Relaxed structures: Ag2MnGeTe4

In Ag2MnGeTe4, every Te atom was replaced by S or Se. Each began in the structure of Ag2MnGeTe4, and the atoms and the lattice relaxed within its symmetry.

Ag2MnGeSe4 (I-42m), held on the lattice of Ag2MnGeTe4, spin-polarized, relaxed in PBEsol (VASP):
{"group": "I-42m", "cell": {"a": 7.79, "c": 6.472}, "sites": [["Ag", "4c", 0, 0.5, 0], ["Ge", "2a", 0, 0, 0], ["Mn", "2b", 0, 0, 0.5], ["Se", "8i", 0.172, 0.172, 0.7725]]}
